Trigonal Hf2ZrVSe8 from first principles

Hf2ZrVSe8 was modelled from Hf2ZrVS8 (P-3m1; itself made from HfS2 by substitution) by replacing S by Se.

The geometry is from PBE+D3(BJ) (420 eV cutoff) under symmetry constraints.

Computing times, on virtual CPUs of a shared Intel Xeon (Granite Rapids) server
Method | k-points | One run
PBE+D3(BJ) | 10×10×2 | 2 min on 6 CPUs
One run is the wall time to compute the 12-atom cell from scratch, at fixed geometry with those k-points, plus any analysis of its bands, orbitals and charges, which differs between methods.

A machine-learned potential finds that this structure, once disturbed, distorts and gains at least 6 meV per atom. The density of states is a broadened average over interpolated bands, and can be 20% or more from the value at the Fermi level itself. Bulk Hf2ZrVSe8 was computed with parallel spins. At its relaxed geometry under PBE+D3(BJ), the lower of two antiparallel starts ends within 15 meV per magnetic atom, so the true order is left open.

Method | Formation energy (eV/atom) | Spin moment per atom (μB) | Volume per atom (Å³) | Density of states within 0.4 eV of E_F (states/eV per atom)
PBE+D3(BJ) | −1.133 | 0.09 | 22.90 | 0.32

It has no band gap in PBE+D3(BJ), and the states at the Fermi level are mainly V d and Se p.

The crystal is trigonal (P-3m1). Its primitive cell in extended XYZ format, in Å:
12
Lattice="3.6494 0 0 -1.8247 3.1605 0 0 0 23.8257" pbc="T T T"
Se 1.825 1.053 4.202
Se 0 2.107 1.425
Se 1.825 1.053 10.275
Se 0 2.107 7.436
Se 1.825 1.053 16.39
Se 0 2.107 13.551
Se 1.825 1.053 22.401
Se 0 2.107 19.624
V 0 0 0
Zr 0 0 11.913
Hf 0 0 5.82
Hf 0 0 18.006